Relaxed structures: ZnS

The crystal structure of ZnS was changed from P3m1 to wurtzite or zinc blende. The composition was held, and the atoms and the lattice relaxed within each structure's symmetry.

ZnS (P3m1), relaxed in PBE+D3(BJ) (SIESTA):
{"group": "P3m1", "cell": {"a": 3.827, "c": 31.264}, "sites": [["S", "1a", 0, 0, 0.0751], ["S", "1a", 0, 0, 0.375], ["S", "1a", 0, 0, 0.6749], ["S", "1b", "1/3", "2/3", 0.1751], ["S", "1b", "1/3", "2/3", 0.475], ["S", "1b", "1/3", "2/3", 0.7748], ["S", "1b", "1/3", "2/3", 0.9749], ["S", "1c", "2/3", "1/3", 0.275], ["S", "1c", "2/3", "1/3", 0.575], ["S", "1c", "2/3", "1/3", 0.875], ["Zn", "1a", 0, 0, 0.0001], ["Zn", "1a", 0, 0, 0.3], ["Zn", "1a", 0, 0, 0.6], ["Zn", "1b", "1/3", "2/3", 0.1001], ["Zn", "1b", "1/3", "2/3", 0.4], ["Zn", "1b", "1/3", "2/3", 0.6999], ["Zn", "1b", "1/3", "2/3", 0.9], ["Zn", "1c", "2/3", "1/3", 0.2001], ["Zn", "1c", "2/3", "1/3", 0.5], ["Zn", "1c", "2/3", "1/3", 0.8]]}
